Relaxed structures from a DFT study of H on O's site in SnO (P4/nmm)

They can include metastable forms and reference structures, such as a clean host or a free molecule. Learned potentials proposed many of the starting structures, and made any amorphous part.

A periodic cell (HO23Sn24, charge +1), relaxed in r2SCAN+rVV10:
48
Lattice="7.5891 -3.7946 4.7668 3.7946 7.5891 -4.7668 -3.7946 7.5891 4.7668" pbc="T T T"
Sn 2.846 2.894 -1.187
Sn 2.872 6.685 -1.154
Sn 6.631 6.632 -1.134
Sn 2.85 10.381 -1.147
O 2.864 4.765 -0.06
O 0.972 2.842 -0.016
O 4.694 2.805 0.007
O 6.608 4.701 -0.003
O 0.945 6.637 -0.044
O 8.515 6.632 0.035
O 4.75 6.654 0.026
O 2.848 8.528 0.044
O 0.953 10.419 0.002
O 4.736 10.432 0.01
O 10.426 4.755 0.055
Sn 0.965 4.764 1.123
Sn 0.932 8.524 1.146
Sn 0.976 12.332 1.125
Sn 0.915 0.961 1.163
Sn 4.78 0.951 1.185
Sn 4.728 4.744 1.152
Sn 8.5 4.72 1.172
Sn 4.764 8.546 1.185
Sn 6.608 -0.953 3.64
Sn 6.624 2.832 3.602
Sn 2.837 2.857 3.622
Sn -0.959 6.595 3.567
Sn 6.663 6.641 3.586
Sn 2.847 6.672 3.62
Sn 2.84 10.4 3.626
Sn 6.646 10.459 3.608
O -0.952 4.726 4.689
O 6.639 4.73 4.718
O 4.78 6.669 4.742
H -0.966 8.563 4.717
O 6.699 8.564 4.735
O 6.645 0.931 4.777
O 2.855 0.956 4.779
O 4.742 2.849 4.771
O 2.824 4.788 4.763
O -2.797 6.685 4.765
O 0.886 6.689 4.76
O 4.754 10.421 4.759
O 2.86 8.534 4.863
Sn 4.736 0.955 5.929
Sn 0.929 4.753 5.906
Sn 4.75 4.764 5.897
Sn 4.809 8.54 5.914

A periodic cell (HO49Sn50, charge +1), relaxed in r2SCAN+rVV10:
100
Lattice="0 -11.3837 4.7668 -7.5891 3.7946 9.5336 -11.3837 3.7946 -4.7668" pbc="T T T"
Sn -12.32 -0.949 -1.165
Sn -8.537 -0.918 -1.157
Sn -12.329 2.864 -1.142
Sn -8.542 2.855 -1.134
O -10.399 -4.788 -0.004
O -12.307 -2.868 -0.017
O -4.767 -2.871 0.01
O -8.54 -2.841 -0.045
O -2.876 -0.958 -0.003
O -10.434 -0.939 -0.001
O -6.647 -0.943 0.01
O -12.334 0.961 -0.025
O -8.541 0.959 0.015
O -4.76 0.961 -0.028
O -14.227 2.861 0
O -10.444 2.858 0.01
Sn -10.429 -2.839 1.141
Sn -14.222 0.946 1.142
Sn -14.242 4.76 1.142
Sn -10.5 -6.638 1.179
Sn -6.573 -6.632 1.181
Sn -6.655 -2.841 1.152
Sn -2.844 -2.845 1.152
Sn -10.445 0.957 1.157
Sn -6.644 0.959 1.158
Sn -2.895 0.95 1.156
Sn -0.957 -8.55 3.615
Sn -4.761 -8.517 3.619
Sn -12.315 -4.75 3.616
Sn -8.537 -4.731 3.63
Sn -4.749 -4.749 3.628
Sn -12.326 -0.946 3.598
Sn -8.535 -0.933 3.625
Sn -4.745 -0.947 3.611
Sn -16.124 2.821 3.604
Sn -12.351 2.852 3.617
Sn -8.552 2.853 3.615
O -2.832 -4.754 4.75
O -14.219 -4.742 4.738
O -12.321 -2.853 4.743
O -14.223 -0.955 4.747
O -4.742 0.96 4.744
O -6.64 2.851 4.747
O -16.123 4.745 4.723
O -0.97 -10.44 4.819
O -6.641 -8.524 4.776
O -2.862 -8.538 4.752
O -12.338 -6.633 4.791
O -8.543 -6.634 4.78
O -4.743 -6.631 4.789
O -10.434 -4.741 4.782
O -6.639 -4.739 4.778
O -4.737 -2.854 4.762
O -8.534 -2.831 4.774
O -10.439 -0.936 4.765
O -6.633 -0.932 4.779
O -16.125 0.932 4.752
O -12.345 0.948 4.764
O -8.54 0.965 4.787
O -14.24 2.834 4.787
O -10.463 2.859 4.767
O -12.367 4.778 4.759
O -17.981 6.689 4.762
Sn -10.432 -6.634 5.94
Sn -6.648 -6.634 5.938
Sn -2.834 -6.645 5.914
Sn -14.216 -2.848 5.898
Sn -10.434 -2.833 5.917
Sn -6.638 -2.839 5.927
Sn -14.233 0.928 5.909
Sn -10.447 0.956 5.917
Sn -6.631 0.97 5.908
Sn -18.011 4.746 5.916
Sn -14.24 4.747 5.914
Sn -16.126 -4.792 8.349
Sn -4.744 -8.526 8.358
Sn -4.74 -4.761 8.362
Sn -12.32 -4.721 8.389
Sn -8.536 -4.747 8.374
Sn -12.319 -0.95 8.393
Sn -16.128 -0.899 8.352
Sn -8.514 -0.94 8.381
Sn -12.354 2.839 8.38
Sn -8.553 2.855 8.391
O -8.552 -6.641 9.538
O -4.738 -6.642 9.53
O -6.637 -4.752 9.518
O -14.275 -4.68 9.531
O -10.426 -4.731 9.538
H -16.139 -2.832 9.499
O -8.516 -2.844 9.528
O -14.273 -0.992 9.532
O -6.625 -0.956 9.549
O -10.406 -0.938 9.531
O -8.512 0.979 9.538
O -12.311 -2.832 9.593
Sn -10.45 -6.63 10.682
Sn -6.645 -6.642 10.673
Sn -6.627 -2.864 10.673
Sn -10.389 -2.837 10.701

A periodic cell (HO23Sn24, charge +1), relaxed in HSE06:
48
Lattice="7.5891 -3.7946 4.7668 3.7946 7.5891 -4.7668 -3.7946 7.5891 4.7668" pbc="T T T"
Sn 2.847 2.905 -1.168
Sn 6.633 6.634 -1.121
Sn 2.87 6.676 -1.139
Sn 2.853 10.387 -1.14
O 2.862 4.764 -0.052
O 0.971 2.843 -0.018
O 4.696 2.801 0.008
O 6.613 4.703 0.001
O 10.429 4.757 0.049
O 0.944 6.633 -0.042
O 8.515 6.63 0.036
O 4.753 6.652 0.023
O 2.849 8.529 0.033
O 0.956 10.416 -0.007
O 4.739 10.432 0.005
Sn 0.902 0.962 1.144
Sn 4.734 4.746 1.139
Sn 0.953 4.761 1.109
Sn 0.935 8.527 1.13
Sn 0.969 12.324 1.111
Sn 4.798 0.95 1.168
Sn 8.506 4.724 1.161
Sn 4.763 8.545 1.164
Sn 6.623 2.837 3.62
Sn 2.842 2.855 3.637
Sn -0.956 6.581 3.585
Sn 6.659 6.637 3.601
Sn 2.853 6.663 3.636
Sn 2.845 10.412 3.64
Sn 6.642 10.451 3.623
Sn 6.605 -0.946 3.653
O -0.955 4.726 4.693
O 6.638 4.73 4.723
O 4.782 6.669 4.749
H -0.977 8.573 4.702
O 6.694 8.565 4.739
O 6.636 0.933 4.776
O 2.857 0.957 4.778
O 4.74 2.852 4.776
O 2.826 4.79 4.768
O -2.794 6.684 4.766
O 0.883 6.69 4.76
O 4.756 10.42 4.764
O 2.859 8.533 4.853
Sn 4.732 0.956 5.916
Sn 0.935 4.749 5.891
Sn 4.753 4.764 5.888
Sn 4.801 8.54 5.906

A periodic cell (HO23Sn24, net moment 1 μB), relaxed in HSE06:
48
Lattice="7.5891 -3.7946 4.7668 3.7946 7.5891 -4.7668 -3.7946 7.5891 4.7668" pbc="T T T"
Sn 2.824 2.895 -1.159
Sn 2.852 6.666 -1.167
Sn 2.847 10.399 -1.166
Sn 6.628 6.635 -1.135
O 4.71 2.814 -0.014
O 0.947 2.853 0.008
O 6.626 4.713 -0.007
O 2.851 4.752 -0.027
O 10.425 4.752 0.023
O 0.938 6.644 -0.018
O 4.745 6.642 0.003
O 8.522 6.637 0.024
O 2.849 8.533 0.004
O 0.952 10.419 -0.001
H 2.781 1.04 0.077
Sn 4.793 0.946 1.14
Sn 4.732 4.75 1.132
Sn 0.948 4.77 1.144
Sn 4.749 8.545 1.145
Sn 0.965 12.336 1.124
Sn 0.872 0.96 1.2
Sn 8.521 4.732 1.154
Sn 0.951 8.538 1.15
Sn -0.97 6.519 3.533
Sn 6.618 -0.931 3.641
Sn 6.618 2.836 3.64
Sn 2.829 2.854 3.635
Sn 6.655 6.638 3.613
Sn 2.847 6.656 3.617
Sn 2.844 10.42 3.619
Sn 6.645 10.453 3.614
O -0.954 4.725 4.733
O 6.636 4.735 4.748
O 0.88 6.681 4.72
O 6.69 8.568 4.743
O 6.628 0.947 4.801
O 2.841 0.953 4.756
O 0.943 2.857 4.773
O 4.728 2.854 4.788
O 2.829 4.788 4.76
O -2.789 6.686 4.753
O 4.775 6.673 4.753
O 2.859 8.536 4.817
O 4.754 10.423 4.754
Sn 4.716 0.948 5.939
Sn 0.929 4.762 5.905
Sn 4.737 4.772 5.898
Sn 4.786 8.553 5.916

A periodic cell (HO23Sn24, charge +1), relaxed in DD-RSH-CAM:
48
Lattice="7.5891 -3.7946 4.7668 3.7946 7.5891 -4.7668 -3.7946 7.5891 4.7668" pbc="T T T"
Sn 2.846 2.922 -1.146
Sn 6.636 6.638 -1.104
Sn 2.868 6.675 -1.12
Sn 2.853 10.389 -1.12
O 4.706 2.812 0.007
O 0.962 2.853 -0.016
O 6.617 4.71 0.003
O 2.861 4.769 -0.041
O 10.424 4.758 0.039
O 0.942 6.635 -0.04
O 8.517 6.635 0.035
O 4.754 6.653 0.018
O 2.847 8.529 0.028
O 0.955 10.415 -0.009
O 4.74 10.431 0.004
Sn 0.884 0.961 1.125
Sn 4.815 0.95 1.146
Sn 8.508 4.729 1.143
Sn 0.946 4.765 1.096
Sn 4.74 4.75 1.124
Sn 0.936 8.529 1.113
Sn 4.761 8.544 1.146
Sn 0.963 12.32 1.096
Sn 6.624 2.84 3.636
Sn -0.955 6.564 3.607
Sn 6.656 6.635 3.619
Sn 2.856 6.654 3.648
Sn 6.638 10.444 3.64
Sn 6.603 -0.94 3.667
Sn 2.842 2.852 3.652
Sn 2.85 10.42 3.655
O -0.956 4.721 4.705
O 6.638 4.729 4.726
H -0.975 8.572 4.699
O 6.689 8.559 4.742
O 6.633 0.938 4.774
O 2.856 0.957 4.781
O 4.742 2.852 4.773
O 2.831 4.783 4.767
O -2.803 6.675 4.767
O 0.893 6.68 4.761
O 4.781 6.665 4.751
O 2.863 8.532 4.838
O 4.756 10.421 4.769
Sn 4.731 0.958 5.899
Sn 0.942 4.745 5.878
Sn 4.754 4.76 5.873
Sn 4.796 8.537 5.886

A periodic cell (HO23Sn24, net moment 1 μB), relaxed in DD-RSH-CAM:
48
Lattice="7.5891 -3.7946 4.7668 3.7946 7.5891 -4.7668 -3.7946 7.5891 4.7668" pbc="T T T"
Sn 2.82 2.899 -1.112
Sn 6.631 6.64 -1.121
Sn 2.85 6.664 -1.149
Sn 2.847 10.396 -1.15
O 4.732 2.831 -0.014
O 0.923 2.875 0.011
O 6.632 4.721 -0.006
O 2.85 4.755 -0.013
O 10.418 4.751 0.013
O 0.935 6.646 -0.018
O 4.747 6.641 -0.001
O 8.522 6.643 0.025
O 2.848 8.531 -0.001
O 0.95 10.416 -0.007
O 2.841 12.309 -0.025
H 2.788 1.048 0.07
Sn 4.81 0.949 1.111
Sn 8.522 4.737 1.137
Sn 0.936 4.777 1.131
Sn 4.739 4.756 1.121
Sn 0.954 8.539 1.132
Sn 4.746 8.544 1.128
Sn 0.958 12.326 1.11
Sn 0.86 0.961 1.165
Sn 2.832 2.849 3.647
Sn -0.968 6.515 3.576
Sn 2.852 6.645 3.625
Sn 6.651 6.633 3.629
Sn 2.853 10.431 3.63
Sn 6.639 10.444 3.631
Sn 6.611 -0.921 3.655
Sn 6.618 2.841 3.653
O 0.897 6.667 4.727
O 6.684 8.56 4.747
O 2.838 0.953 4.759
O 6.622 0.958 4.798
O 0.945 2.854 4.767
O 4.729 2.855 4.785
O 6.636 4.734 4.751
O 2.836 4.781 4.759
O -2.804 6.666 4.758
O 4.774 6.667 4.754
O 2.862 8.534 4.798
O 4.753 10.423 4.761
Sn 4.716 0.951 5.92
Sn 0.938 4.752 5.891
Sn 4.741 4.767 5.884
Sn 4.779 8.548 5.895
